Relaxed structures: CaV2O5

The amount of Nb in CaV2O5 was varied, by putting it in place of one V atom in cells of 32 and 16 atoms. In each cell the atoms and the lattice relaxed.

CaV2O5 (Pmmn), spin-polarized, not the ground state, relaxed in r2SCAN+D3(BJ):
{"group": "Pmmn", "origin": 2, "cell": {"a": 3.563, "b": 11.257, "c": 4.891}, "sites": [["Ca", "2a", 0.25, 0.25, 0.1538], ["O", "2b", 0.25, 0.75, 0.5442], ["O", "4e", 0.25, 0.0748, 0.4686], ["O", "4e", 0.25, 0.6221, 0.0523], ["V", "4e", 0.25, 0.5959, 0.3837]]}

CaV2O5 (Pmmn), spin-polarized, not the ground state, relaxed in B3LYP:
{"group": "Pmmn", "origin": 2, "cell": {"a": 3.585, "b": 11.419, "c": 5.096}, "sites": [["Ca", "2a", 0.25, 0.25, 0.1449], ["O", "2b", 0.25, 0.75, 0.5642], ["O", "4e", 0.25, 0.074, 0.4592], ["O", "4e", 0.25, 0.6271, 0.0837], ["V", "4e", 0.25, 0.598, 0.3988]]}

Nb substituting for V in CaV2O5 (Pmmn), 12.5% Nb, spin-polarized, not the ground state, relaxed in r2SCAN:
32
Lattice="-3.5878 0.0194 -4.957 3.5878 0.0194 -4.957 0 -11.4367 0.0445" pbc="T T T"
O -0.014 -5.71 -7.665
O -0.021 -1.997 -7.255
O -0.002 -9.396 -7.222
O -1.794 0.029 -7.208
O 1.794 -11.383 -7.145
V -0.01 -7.453 -6.856
V -0.036 -3.991 -6.86
Ca -0.033 -11.293 -5.633
O -0.003 -7.141 -5.232
O -0.048 -4.294 -5.231
O -1.794 -1.373 -4.733
O 1.794 -1.412 -4.666
O -1.794 -9.958 -4.617
O 1.794 -9.988 -4.64
Ca -1.794 -5.756 -4.18
Ca 1.794 -5.737 -4.197
V 1.794 -9.663 -3
V -1.794 -9.617 -2.979
Nb -1.794 -1.732 -2.99
V 1.794 -1.74 -3.038
O 0.014 -5.73 -2.708
O 1.794 -3.702 -2.657
O -1.794 -7.707 -2.614
O 1.794 -7.725 -2.621
O -1.794 -3.748 -2.589
O 0.002 -9.416 -2.265
O 0.021 -2.016 -2.298
V 0.01 -7.472 -1.899
V 0.036 -4.011 -1.903
Ca 0.033 -11.312 -0.676
O 0.003 -7.16 -0.275
O 0.048 -4.314 -0.274

Nb substituting for V in CaV2O5 (Pmmn), 12.5% Nb, spin-polarized, not the ground state, relaxed in PBEsol:
32
Lattice="-3.5697 0.0121 -4.9222 3.5697 0.0121 -4.9222 0 -11.402 0.0274" pbc="T T T"
O -0.017 -5.704 -7.636
O -0.001 -9.369 -7.195
O -0.035 -2.005 -7.19
O -1.785 -11.377 -7.113
O 1.785 -11.353 -7.117
V -0.01 -7.436 -6.828
V -0.039 -3.998 -6.834
Ca -0.031 -11.275 -5.597
O 0.001 -7.117 -5.199
O -0.049 -4.288 -5.202
O -1.785 -1.367 -4.69
O 1.785 -9.963 -4.626
O -1.785 -9.942 -4.599
O 1.785 -1.39 -4.644
Ca -1.785 -5.748 -4.181
Ca 1.785 -5.724 -4.201
V -1.785 -9.598 -2.961
V 1.785 -9.643 -2.984
Nb -1.785 -1.742 -2.95
V 1.785 -1.737 -3.013
O 0.017 -5.716 -2.713
O 1.785 -3.693 -2.651
O -1.785 -7.692 -2.596
O 1.785 -7.715 -2.601
O -1.785 -3.758 -2.577
O 0.001 -9.382 -2.273
O 0.035 -2.017 -2.267
V 0.01 -7.448 -1.906
V 0.039 -4.01 -1.912
Ca 0.031 -11.287 -0.674
O -0.001 -7.129 -0.277
O 0.049 -4.3 -0.28

Nb substituting for V in CaV2O5 (Pmmn), 12.5% Nb, spin-polarized, not the ground state, relaxed in r2SCAN+D3(BJ):
32
Lattice="-3.6007 0.0312 -4.8681 3.6007 0.0312 -4.8681 0 -11.3395 0.0713" pbc="T T T"
O -0.018 -5.639 -7.451
O -0.023 -1.955 -7.157
O 1.8 -11.282 -7.054
O -0.007 -9.303 -7.104
O -1.8 0.035 -7.146
V -0.013 -7.387 -6.679
V -0.042 -3.92 -6.674
Ca -0.039 -11.178 -5.542
O -0.007 -7.094 -5.055
O -0.062 -4.199 -5.036
O -1.8 -1.394 -4.712
O 1.8 -1.434 -4.662
O -1.8 -9.851 -4.589
O 1.8 -9.874 -4.615
Ca 1.8 -5.66 -4.074
Ca -1.8 -5.683 -4.047
V 1.8 -9.562 -2.967
Nb -1.8 -1.739 -2.968
V 1.8 -1.74 -3.034
V -1.8 -9.518 -2.938
O 0.018 -5.671 -2.583
O 1.8 -3.666 -2.574
O -1.8 -7.624 -2.51
O 1.8 -7.643 -2.531
O -1.8 -3.722 -2.483
O 0.023 -1.986 -2.289
O 0.007 -9.335 -2.236
V 0.013 -7.418 -1.81
V 0.042 -3.951 -1.806
Ca 0.039 -11.21 -0.674
O 0.007 -7.125 -0.187
O 0.062 -4.231 -0.168

Nb substituting for V in CaV2O5 (Pmmn), 25% Nb, spin-polarized, not the ground state, relaxed in r2SCAN:
16
Lattice="-3.6515 0 0 0 0.0522 -4.899 0 -11.4625 0.1206" pbc="T T T"
O -1.826 -1.381 -4.752
O -1.826 -9.944 -4.579
Ca -1.826 -5.737 -4.047
Nb -1.826 -1.755 -3.006
V -1.826 -9.612 -2.915
O 0 -5.745 -2.582
O -1.826 -7.706 -2.484
O -1.826 -3.77 -2.514
O 0 -2.017 -2.289
O -1.826 -11.408 -2.172
O 0 -9.408 -2.217
V 0 -7.491 -1.798
V 0 -4.028 -1.797
Ca 0 -11.234 -0.628
O 0 -7.2 -0.176
O 0 -4.307 -0.15

Nb substituting for V in CaV2O5 (Pmmn), 25% Nb, spin-polarized, not the ground state, relaxed in PBEsol:
16
Lattice="-3.6218 0 0 0 0.0381 -4.8634 0 -11.477 0.0864" pbc="T T T"
O -1.811 -1.365 -4.7
O -1.811 -9.975 -4.555
Ca -1.811 -5.782 -4.081
Nb -1.811 -1.752 -2.953
V -1.811 -9.643 -2.895
O 0 -5.76 -2.62
O -1.811 -7.74 -2.495
O -1.811 -3.782 -2.521
O -1.811 -11.416 -2.176
O 0 -9.426 -2.219
O 0 -2.026 -2.229
V 0 -7.501 -1.831
V 0 -4.058 -1.837
Ca 0 -11.252 -0.624
O 0 -7.186 -0.198
O 0 -4.326 -0.195
